Relaxed structures: Cd2SnBr6

Sheets with different numbers of layers were taken from layered Cd2SnBr6, stacked as in the bulk. Each sheet stands free in vacuum, and its atoms and in-plane lattice relaxed.

Cd2SnBr6 (C2/m), relaxed in rVV10 (our DFT code):
{"group": "C2/m", "cell": {"a": 17.182, "b": 4.136, "c": 8.011, "beta": 98.35}, "sites": [["Br", "4i", 0.0027, 0.5, 0.2738], ["Br", "4i", 0.1655, 0, 0.5841], ["Br", "4i", 0.1769, 0, 0.0987], ["Cd", "4i", 0.1691, 0.5, 0.3403], ["Sn", "2a", 0, 0, 0]]}

A sheet of Cd2SnBr6 (C2/m), 1 layer, relaxed in HSE06+D3 (VASP):
9
Lattice="10.9895 0.0057 0 -0.7667 4.0272 0 0 0 16.3647" pbc="T T F"
Br 0.991 2.275 6.531
Br 4.729 0.9 6.641
Br 7.72 3.556 6.609
Sn 0 0 8.182
Cd 7.005 1.334 8.184
Cd 3.218 2.699 8.181
Br 5.494 3.132 9.723
Br 2.503 0.477 9.756
Br 9.232 1.758 9.833

A sheet of Cd2SnBr6 (C2/m), 1 layer, relaxed in rVV10 (our DFT code):
9
Lattice="11.0342 0.0064 0 -0.7696 4.0423 0 0 0 16.3647" pbc="T T F"
Br 0.996 2.284 6.478
Br 4.748 0.904 6.598
Br 7.749 3.57 6.562
Sn 0 0 8.182
Cd 7.036 1.34 8.186
Cd 3.228 2.709 8.179
Br 2.515 0.479 9.803
Br 5.517 3.145 9.767
Br 9.269 1.765 9.886

A sheet of Cd2SnBr6 (C2/m), 1 layer, relaxed in r2SCAN+D3(BJ) (our DFT code):
9
Lattice="10.9258 0.0119 0 -0.76 3.9919 0 0 0 16.3647" pbc="T T F"
Br 0.995 2.258 6.513
Br 4.706 0.896 6.629
Br 7.672 3.529 6.601
Sn 0 0 8.182
Cd 6.963 1.326 8.188
Cd 3.202 2.678 8.176
Br 5.46 3.108 9.736
Br 2.494 0.475 9.764
Br 9.17 1.746 9.851

A sheet of Cd2SnBr6 (C2/m), 2 layers, relaxed in HSE06+D3 (VASP):
18
Lattice="10.9962 0.0046 0 -0.7676 4.0318 0 0 0 22.633" pbc="T T F"
Br 0.986 2.277 6.39
Br 4.716 0.898 6.525
Br 7.692 3.553 6.484
Sn 10.214 4.034 8.028
Cd 6.99 1.331 8.065
Cd 3.2 2.698 8.06
Br 2.475 0.471 9.616
Br 5.474 3.131 9.605
Br 9.233 1.758 9.675
Br 7.118 1.355 12.958
Br 2.88 2.637 13.017
Br 10.11 4.014 13.028
Cd 2.155 0.41 14.573
Cd 9.362 1.782 14.568
Sn 5.37 3.111 14.605
Br 0.639 2.211 16.108
Br 7.892 3.591 16.149
Br 4.369 0.832 16.243

A sheet of Cd2SnBr6 (C2/m), 2 layers, relaxed in rVV10 (our DFT code):
18
Lattice="11.0424 0.0043 0 -0.771 4.0494 0 0 0 22.633" pbc="T T F"
Br 0.998 2.288 6.439
Br 4.731 0.901 6.614
Br 7.702 3.564 6.562
Sn 10.256 4.051 8.122
Cd 7.016 1.336 8.202
Cd 3.203 2.708 8.184
Br 2.468 0.47 9.782
Br 9.285 1.768 9.834
Br 5.486 3.143 9.786
Br 7.134 1.358 12.799
Br 10.163 4.033 12.847
Br 2.91 2.652 12.851
Cd 2.175 0.414 14.449
Cd 9.404 1.79 14.431
Sn 5.393 3.125 14.511
Br 0.646 2.221 16.019
Br 7.947 3.611 16.071
Br 4.379 0.834 16.194

A sheet of Cd2SnBr6 (C2/m), 2 layers, relaxed in r2SCAN+D3(BJ) (our DFT code):
18
Lattice="10.9302 0.0107 0 -0.7607 3.9958 0 0 0 22.633" pbc="T T F"
Br 0.99 2.259 6.447
Br 4.681 0.891 6.608
Br 7.621 3.521 6.563
Cd 3.172 2.674 8.147
Sn 10.147 4.002 8.097
Cd 6.935 1.32 8.164
Br 2.444 0.465 9.711
Br 5.426 3.103 9.715
Br 9.172 1.746 9.77
Br 7.082 1.348 12.863
Br 2.881 2.619 12.922
Br 10.068 3.987 12.918
Cd 2.153 0.41 14.486
Cd 9.319 1.774 14.468
Sn 5.347 3.088 14.536
Br 0.644 2.193 16.025
Br 7.873 3.569 16.07
Br 4.335 0.825 16.186
